Relaxed structures: Rh5Co

In Rh5Co, every Co atom was replaced by Mn, Fe or Pt. Each began in the structure of Rh5Co, and the atoms and the lattice relaxed within its symmetry.

Rh5Pt (P4/mmm), relaxed in PBEsol:
{"group": "P4/mmm", "cell": {"a": 2.688, "c": 11.428}, "sites": [["Pt", "1a", 0, 0, 0], ["Rh", "1d", 0.5, 0.5, 0.5], ["Rh", "2g", 0, 0, 0.3347], ["Rh", "2h", 0.5, 0.5, 0.1728]]}

Rh5Pt (P4/mmm), held on the lattice of Rh5Co, relaxed in PBEsol:
{"group": "P4/mmm", "cell": {"a": 2.66, "c": 11.063}, "sites": [["Pt", "1a", 0, 0, 0], ["Rh", "1d", 0.5, 0.5, 0.5], ["Rh", "2g", 0, 0, 0.3348], ["Rh", "2h", 0.5, 0.5, 0.1723]]}
